Relaxed structures: Zr2Sb

In Zr2Sb, a fraction x of the Zr atoms was replaced by Hf. Every composition used one cell of 12 atoms with 8 of these sites, and the atoms and the lattice relaxed.

Zr2Sb (I4/mmm), relaxed in optPBE-vdW (VASP):
{"group": "I4/mmm", "cell": {"a": 4.163, "c": 15.929}, "sites": [["Sb", "4e", 0, 0, 0.3603], ["Zr", "4c", 0, 0.5, 0], ["Zr", "4e", 0, 0, 0.1754]]}

Zr2Sb (I4/mmm), relaxed in HSE03 (our DFT code):
{"group": "I4/mmm", "cell": {"a": 4.124, "c": 15.831}, "sites": [["Sb", "4e", 0, 0, 0.3615], ["Zr", "4c", 0, 0.5, 0], ["Zr", "4e", 0, 0, 0.1767]]}

Zr2Sb (I4/mmm), relaxed in HSE06 (our DFT code):
{"group": "I4/mmm", "cell": {"a": 4.12, "c": 15.827}, "sites": [["Sb", "4e", 0, 0, 0.3616], ["Zr", "4c", 0, 0.5, 0], ["Zr", "4e", 0, 0, 0.1769]]}

HfZr3Sb2 (P1), relaxed in PBEsol (our DFT code):
12
Lattice="-4.0888 4.0864 0.0011 -4.0883 -4.0858 -0.0001 2.0431 2.0441 7.8317" pbc="T T T"
Zr -4.087 -2.039 0.004
Zr -6.14 0.002 0.004
Hf -2.036 -0.001 0.005
Zr -4.09 2.039 0.005
Sb -2.045 -2.038 2.179
Sb -2.044 2.038 2.178
Hf -4.087 4.085 2.735
Zr -4.091 0.001 2.763
Zr -6.13 2.045 5.075
Zr -2.05 2.045 5.075
Sb -0.001 0.008 5.646
Sb -4.09 -0.006 5.663

HfZr3Sb2 (P1), relaxed in optPBE-vdW (VASP):
12
Lattice="-4.1614 4.1596 0.0016 -4.1606 -4.1588 0 2.0788 2.081 7.9242" pbc="T T T"
Zr -4.159 -2.062 0.005
Zr -6.262 0.002 0.006
Hf -2.058 -0.001 0.006
Zr -4.162 2.062 0.006
Sb -2.081 -2.075 2.219
Sb -2.08 2.074 2.218
Hf -4.159 4.158 2.745
Zr -4.163 0.001 2.781
Zr -6.24 2.081 5.152
Zr -2.086 2.083 5.152
Sb -4.162 -0.004 5.718
Sb -0.002 0.008 5.697

HfZr3Sb2 (P1), relaxed in HSE06 (our DFT code):
12
Lattice="-4.1252 4.1122 0.0011 -4.1251 -4.1121 -0.0005 2.0619 2.0577 7.8749" pbc="T T T"
Zr -4.124 -2.053 0.003
Zr -6.193 0.001 0.003
Hf -2.056 -0.001 0.004
Zr -4.126 2.053 0.004
Sb -2.063 -2.052 2.184
Sb -2.062 2.052 2.185
Zr -4.126 0.001 2.785
Hf -4.124 4.11 2.76
Zr -6.186 2.057 5.096
Zr -2.066 2.059 5.096
Sb -4.125 -0.004 5.698
Sb -0.001 0.007 5.684

HfZrSb (C2/c), relaxed in PBEsol (our DFT code):
{"group": "C2/c", "cell": {"a": 5.778, "b": 15.576, "c": 5.779, "beta": 90.22}, "sites": [["Hf", "4d", 0.25, 0.25, 0.5], ["Hf", "4e", 0, 0.076, 0.75], ["Sb", "4e", 0, 0.1101, 0.25], ["Sb", "4e", 0, 0.3888, 0.25], ["Zr", "4c", 0.25, 0.25, 0], ["Zr", "4e", 0, 0.426, 0.75]]}

HfZrSb (C2/c), relaxed in optPBE-vdW (VASP):
{"group": "C2/c", "cell": {"a": 5.88, "b": 15.753, "c": 5.882, "beta": 90.27}, "sites": [["Hf", "4d", 0.25, 0.25, 0.5], ["Hf", "4e", 0, 0.0776, 0.75], ["Sb", "4e", 0, 0.109, 0.25], ["Sb", "4e", 0, 0.3896, 0.25], ["Zr", "4c", 0.25, 0.25, 0], ["Zr", "4e", 0, 0.4249, 0.75]]}

HfZrSb (C2/c), relaxed in HSE03 (our DFT code):
{"group": "C2/c", "cell": {"a": 5.83, "b": 15.675, "c": 5.831, "beta": 90.45}, "sites": [["Hf", "4d", 0.25, 0.25, 0.5], ["Hf", "4e", 0, 0.0756, 0.75], ["Sb", "4e", 0, 0.1105, 0.25], ["Sb", "4e", 0, 0.3886, 0.25], ["Zr", "4c", 0.25, 0.25, 0], ["Zr", "4e", 0, 0.4263, 0.75]]}

HfZrSb (C2/c), relaxed in HSE06 (our DFT code):
{"group": "C2/c", "cell": {"a": 5.823, "b": 15.674, "c": 5.824, "beta": 90.57}, "sites": [["Hf", "4d", 0.25, 0.25, 0.5], ["Hf", "4e", 0, 0.0754, 0.75], ["Sb", "4e", 0, 0.1107, 0.25], ["Sb", "4e", 0, 0.3884, 0.25], ["Zr", "4c", 0.25, 0.25, 0], ["Zr", "4e", 0, 0.4265, 0.75]]}

Hf3ZrSb2 (C2/m), relaxed in r2SCAN (our DFT code):
{"group": "C2/m", "cell": {"a": 5.841, "b": 15.534, "c": 4.107, "beta": 134.66}, "sites": [["Hf", "2d", 0, 0.5, 0.5], ["Hf", "4g", 0, 0.1732, 0], ["Sb", "4g", 0, 0.3592, 0], ["Zr", "2c", 0, 0, 0.5]]}

Hf3ZrSb2 (C2/m), relaxed in PBEsol (our DFT code):
{"group": "C2/m", "cell": {"a": 5.785, "b": 15.43, "c": 4.079, "beta": 134.83}, "sites": [["Hf", "2d", 0, 0.5, 0.5], ["Hf", "4g", 0, 0.1734, 0], ["Sb", "4g", 0, 0.3595, 0], ["Zr", "2c", 0, 0, 0.5]]}

Hf3ZrSb2 (C2/m), relaxed in optPBE-vdW (VASP):
{"group": "C2/m", "cell": {"a": 5.89, "b": 15.587, "c": 4.152, "beta": 134.81}, "sites": [["Hf", "2d", 0, 0.5, 0.5], ["Hf", "4g", 0, 0.1716, 0], ["Sb", "4g", 0, 0.3583, 0], ["Zr", "2c", 0, 0, 0.5]]}

Hf3ZrSb2 (C2/m), relaxed in HSE06 (our DFT code):
{"group": "C2/m", "cell": {"a": 5.828, "b": 15.552, "c": 4.098, "beta": 134.67}, "sites": [["Hf", "2d", 0, 0.5, 0.5], ["Hf", "4g", 0, 0.1743, 0], ["Sb", "4g", 0, 0.3602, 0], ["Zr", "2c", 0, 0, 0.5]]}

Hf2Sb (Fmmm), relaxed in optPBE-vdW (VASP):
{"group": "Fmmm", "cell": {"a": 5.884, "b": 5.885, "c": 15.512}, "sites": [["Hf", "8e", 0.25, 0.25, 0], ["Hf", "8i", 0, 0, 0.1709], ["Sb", "8i", 0, 0, 0.3585]]}

Hf2Sb (Fmmm), relaxed in HSE03 (our DFT code):
{"group": "Fmmm", "cell": {"a": 5.833, "b": 5.834, "c": 15.481}, "sites": [["Hf", "8e", 0.25, 0.25, 0], ["Hf", "8i", 0, 0, 0.1735], ["Sb", "8i", 0, 0, 0.3602]]}

Hf2Sb (Fmmm), relaxed in HSE06 (our DFT code):
{"group": "Fmmm", "cell": {"a": 5.825, "b": 5.827, "c": 15.481}, "sites": [["Hf", "8e", 0.25, 0.25, 0], ["Hf", "8i", 0, 0, 0.1738], ["Sb", "8i", 0, 0, 0.3604]]}
